Computed properties of Ti2ZrMoSi4 (C2/m)

Ti2ZrMoSi4 was modelled from Ti2ZrMoC4 (C2/m; itself made from TiVC2 by substitution) by replacing C by Si.

r2SCAN: meta-GGA DFT (VASP), gave the structure
PBE: plane-wave DFT (VASP), relaxed for itself
MACE-MPA-0: machine-learned potential, relaxed for itself
PBEsol: plane-wave DFT (Quantum ESPRESSO), at the r2SCAN geometry

Computing times, on virtual CPUs of a shared server
Method | k-points | One run
r2SCAN (VASP) | 11×11×6 | not given
r2SCAN (GPAW) | 11×11×6 | not given
PBE (VASP) | 11×11×6 | not given
PBEsol (Quantum ESPRESSO) | 11×11×6 | 7 min on 12 CPUs
TPSS (Quantum ESPRESSO) | 11×11×6 | 20 min on 16 CPUs
MACE-MPA-0 | n/a | under 1 s on 1 CPU
One run is the wall time to compute the 8-atom cell from scratch, at fixed geometry with those k-points, plus any analysis of its bands, orbitals and charges, which differs between methods.

The cell's proportions changed by 59% as it relaxed. The density of states is a broadened average over interpolated bands, and can be 20% or more from the value at the Fermi level itself.

data_Ti2ZrMoSi4
_symmetry_space_group_name_H-M 'C2/m'
_symmetry_Int_Tables_number 12
_cell_length_a 14.136
_cell_length_b 3.605
_cell_length_c 4.973
_cell_angle_alpha 90
_cell_angle_beta 93.29
_cell_angle_gamma 90
loop_
_atom_site_label
_atom_site_fract_x
_atom_site_fract_y
_atom_site_fract_z
Si1 0.6463 0 0.213
Si2 0.1227 0 0.5287
Ti1 0.2765 0 0.2471
Zr1 0 0 0
Mo1 0 0.5 0.5

Property | Method and value
Formation energy (eV/atom) | r2SCAN gives −0.548, PBE gives −0.531, MACE-MPA-0 gives −0.551
Volume per atom (Å³) | r2SCAN gives 15.81, PBE gives 15.94, MACE-MPA-0 gives 15.95
Bulk modulus (GPa) | MACE-MPA-0 gives 140
Density of states at E_F (states/eV per atom) | r2SCAN gives 0.49, PBE gives 0.56, PBEsol gives 0.56

It has no band gap in r2SCAN, and the states at the Fermi level are mainly Ti d and Mo d.

At 0 K, MACE-MPA-0 finds it unstable, with imaginary vibration in a supercell of 64 atoms (down to 76i cm⁻¹).